Hf4TiW (Amm2)

This crystal was modelled from Ti5W (Cmmm) by replacing 80% of the Ti by Hf in an ordered pattern.

How was it computed?
Structure relaxed by r2SCAN in our DFT code. Relaxed separately: the hybrid HSE06 (our DFT code), PBEsol (our DFT code) and the machine-learned potential PET-MAD-S 1.6.

Computing times, on virtual CPUs of a shared AMD EPYC server
Method | k-points | One run
r2SCAN (our DFT code) | 9×9×13 | 4.4 min on 1 CPU
r2SCAN (VASP) | 9×9×13 | not given
PBEsol (our DFT code) | 9×9×13 | 2.7 min on 1 CPU
r2SCAN+SOC (our DFT code) | 9×9×13 | 3.4 min on 4 CPUs
r2SCAN-L (VASP) | 9×9×13 | not given
HSE06 (our DFT code) | 7×7×11 | 82 s on 12 CPUs
HISS (our DFT code) | 7×7×11 | 1.8 min on 12 CPUs
PET-MAD-S 1.6 | n/a | under 1 s on 1 CPU
One run is the wall time to compute the 6-atom cell from scratch, at fixed geometry with those k-points, plus any analysis of its bands, orbitals and charges, which differs between methods.

HSE06 tends to make a metal's bands too wide and its moments too large, so a GGA is often nearer to measurement. The density of states is a broadened average over interpolated bands, and can be 20% or more from the value at the Fermi level itself.

What does the calculation predict?
Method | Formation energy (eV/atom) | Volume per atom (Å³) | Bulk modulus (GPa) | Density of states within 0.4 eV of E_F (states/eV per atom)
r2SCAN | 0.114 | 20.38 | n/a | 1.15
HSE06 | 0.157 | 20.64 | n/a | 0.82
PBEsol | 0.102 | 19.71 | n/a | 1.31
PET-MAD-S 1.6 | 0.105 | 20.38 | 104 | n/a

It has no band gap in r2SCAN, and the states at the Fermi level are mainly Hf d and Ti d. It has none in HSE06 or HISS either.

What is known of its stability?
At 0 K, PET-MAD-S 1.6 finds no imaginary vibration in a supercell of 24 atoms. In r2SCAN it is unstable against its elements.

Where are the atoms?
The crystal is orthorhombic (Amm2). Its primitive cell in fractional coordinates:
a, b, c = 7.928, 7.928, 3.351 Å; α, β, γ = 90°, 90°, 144.5°
Hf 0.0022 0.9978 0
Hf 0.6433 0.3567 0
Hf 0.356 0.644 0
Hf 0.8175 0.1825 0.5
Ti 0.1813 0.8187 0.5
W 0.4997 0.5003 0.5